Relaxed structures: Ga3AlN4

In Ga3AlN4, every Ga atom was replaced by Sc or In. Each began in the structure of Ga3AlN4, and the atoms and the lattice relaxed within its symmetry.

Sc3AlN4 (Pm), relaxed in PBE (VASP):
{"group": "Pm", "cell": {"a": 4.524, "b": 3.579, "c": 6.322, "beta": 90.04}, "sites": [["Al", "1b", 0.032, 0.5, 0.6634], ["N", "1a", 0.0683, 0, 0.8148], ["N", "1a", 0.5647, 0, 0.1649], ["N", "1b", 0.0664, 0.5, 0.3531], ["N", "1b", 0.5933, 0.5, 0.6672], ["Sc", "1a", 0.0559, 0, 0.166], ["Sc", "1a", 0.5525, 0, 0.8275], ["Sc", "1b", 0.5545, 0.5, 0.3431]]}

In3AlN4 (Pm), held on the lattice of Ga3AlN4, relaxed in PBE (VASP):
{"group": "Pm", "cell": {"a": 5.194, "b": 3.195, "c": 5.532, "beta": 90.04}, "sites": [["Al", "1b", 0.0031, 0.5, 0.6642], ["In", "1a", 0.0034, 0, 0.1556], ["In", "1a", 0.4919, 0, 0.8266], ["In", "1b", 0.4991, 0.5, 0.352], ["N", "1a", 0.1016, 0, 0.7954], ["N", "1a", 0.6146, 0, 0.167], ["N", "1b", 0.1086, 0.5, 0.3586], ["N", "1b", 0.6653, 0.5, 0.6807]]}
